Relaxed structures: Y2Pt2Pd4B

The amount of Ti in Y2Pt2Pd4B was varied, by putting it in place of one Y atom in cells of 36 and 18 atoms. In each cell the atoms and the lattice relaxed.

Y2Pt2Pd4B (I4/mmm), relaxed in PBEsol:
{"group": "I4/mmm", "cell": {"a": 5.867, "c": 8.284}, "sites": [["B", "2a", 0, 0, 0], ["Pd", "8h", 0.2406, 0.2406, 0.5], ["Pt", "4e", 0, 0, 0.252], ["Y", "4d", 0, 0.5, 0.25]]}

Y2Pt2Pd4B (I4/mmm), relaxed in HSE06:
{"group": "I4/mmm", "cell": {"a": 5.908, "c": 8.355}, "sites": [["B", "2a", 0, 0, 0], ["Pd", "8h", 0.241, 0.241, 0.5], ["Pt", "4e", 0, 0, 0.2493], ["Y", "4d", 0, 0.5, 0.25]]}

Y2Pt2Pd4B (I4/mmm), relaxed in HISS:
{"group": "I4/mmm", "cell": {"a": 5.917, "c": 8.306}, "sites": [["B", "2a", 0, 0, 0], ["Pd", "8h", 0.2412, 0.2412, 0.5], ["Pt", "4e", 0, 0, 0.2488], ["Y", "4d", 0, 0.5, 0.25]]}

Ti substituting for Y in Y2Pt2Pd4B (I4/mmm), 12.5% Ti, relaxed in r2SCAN:
{"group": "I-42m", "cell": {"a": 8.33, "c": 16.62}, "sites": [["B", "8i", 0.2466, 0.2466, 0.8737], ["Pd", "16j", 0.0066, 0.242, 0.622], ["Pd", "16j", 0.0129, 0.2522, 0.1237], ["Pt", "8i", 0.2405, 0.2405, 0.4993], ["Pt", "8i", 0.248, 0.248, 0.7485], ["Ti", "2b", 0, 0, 0.5], ["Y", "2a", 0, 0, 0], ["Y", "4c", 0, 0.5, 0], ["Y", "4d", 0, 0.5, 0.25], ["Y", "4e", 0, 0, 0.2489]]}

Ti substituting for Y in Y2Pt2Pd4B (I4/mmm), 12.5% Ti, relaxed in PBEsol:
{"group": "I-42m", "cell": {"a": 8.268, "c": 16.478}, "sites": [["B", "8i", 0.2466, 0.2466, 0.8737], ["Pd", "16j", 0.0065, 0.2424, 0.6222], ["Pd", "16j", 0.0125, 0.2521, 0.1237], ["Pt", "8i", 0.2409, 0.2409, 0.5002], ["Pt", "8i", 0.2482, 0.2482, 0.7476], ["Ti", "2b", 0, 0, 0.5], ["Y", "2a", 0, 0, 0], ["Y", "4c", 0, 0.5, 0], ["Y", "4d", 0, 0.5, 0.25], ["Y", "4e", 0, 0, 0.2488]]}

Ti substituting for Y in Y2Pt2Pd4B (I4/mmm), 12.5% Ti, relaxed in HSE06:
{"group": "I-42m", "cell": {"a": 8.325, "c": 16.597}, "sites": [["B", "8i", 0.2474, 0.2474, 0.8742], ["Pd", "16j", 0.006, 0.2423, 0.6226], ["Pd", "16j", 0.0117, 0.2517, 0.1238], ["Pt", "8i", 0.2389, 0.2389, 0.499], ["Pt", "8i", 0.2477, 0.2477, 0.7491], ["Ti", "2b", 0, 0, 0.5], ["Y", "2a", 0, 0, 0], ["Y", "4c", 0, 0.5, 0], ["Y", "4d", 0, 0.5, 0.25], ["Y", "4e", 0, 0, 0.2491]]}

Ti substituting for Y in Y2Pt2Pd4B (I4/mmm), 12.5% Ti, relaxed in HISS:
{"group": "I-42m", "cell": {"a": 8.328, "c": 16.537}, "sites": [["B", "8i", 0.2489, 0.2489, 0.8744], ["Pd", "16j", 0.0069, 0.244, 0.6242], ["Pd", "16j", 0.0102, 0.2512, 0.1236], ["Pt", "8i", 0.2391, 0.2391, 0.4987], ["Pt", "8i", 0.2486, 0.2486, 0.7494], ["Ti", "2b", 0, 0, 0.5], ["Y", "2a", 0, 0, 0], ["Y", "4c", 0, 0.5, 0], ["Y", "4d", 0, 0.5, 0.25], ["Y", "4e", 0, 0, 0.2488]]}

Ti substituting for Y in Y2Pt2Pd4B (I4/mmm), 25% Ti, spin-polarized, relaxed in r2SCAN:
{"group": "P-4m2", "cell": {"a": 5.86, "c": 8.286}, "sites": [["B", "2g", 0, 0.5, 0.2456], ["Pd", "8l", 0.2362, 0.2545, 0.744], ["Pt", "2g", 0, 0.5, 0.4979], ["Pt", "2g", 0, 0.5, 0.9946], ["Ti", "1d", 0, 0, 0.5], ["Y", "1a", 0, 0, 0], ["Y", "1b", 0.5, 0.5, 0], ["Y", "1c", 0.5, 0.5, 0.5]]}

Ti substituting for Y in Y2Pt2Pd4B (I4/mmm), 25% Ti, spin-polarized, relaxed in PBEsol:
{"group": "P-4m2", "cell": {"a": 5.823, "c": 8.196}, "sites": [["B", "2g", 0, 0.5, 0.2426], ["Pd", "8l", 0.235, 0.2531, 0.7414], ["Pt", "2g", 0, 0.5, 0.4981], ["Pt", "2g", 0, 0.5, 0.9907], ["Ti", "1d", 0, 0, 0.5], ["Y", "1a", 0, 0, 0], ["Y", "1b", 0.5, 0.5, 0], ["Y", "1c", 0.5, 0.5, 0.5]]}

Ti substituting for Y in Y2Pt2Pd4B (I4/mmm), 25% Ti, spin-polarized, relaxed in HSE06:
{"group": "P-4m2", "cell": {"a": 5.862, "c": 8.273}, "sites": [["B", "2g", 0, 0.5, 0.2491], ["Pd", "8l", 0.2385, 0.2551, 0.7467], ["Pt", "2g", 0, 0.5, 0.499], ["Pt", "2g", 0, 0.5, 0.9974], ["Ti", "1d", 0, 0, 0.5], ["Y", "1a", 0, 0, 0], ["Y", "1b", 0.5, 0.5, 0], ["Y", "1c", 0.5, 0.5, 0.5]]}

Ti substituting for Y in Y2Pt2Pd4B (I4/mmm), 25% Ti, spin-polarized, relaxed in HISS:
{"group": "P-4m2", "cell": {"a": 5.864, "c": 8.253}, "sites": [["B", "2g", 0, 0.5, 0.2506], ["Pd", "8l", 0.2394, 0.2557, 0.7478], ["Pt", "2g", 0, 0.5, 0.4991], ["Pt", "2g", 0, 0.5, 0.9992], ["Ti", "1d", 0, 0, 0.5], ["Y", "1a", 0, 0, 0], ["Y", "1b", 0.5, 0.5, 0], ["Y", "1c", 0.5, 0.5, 0.5]]}
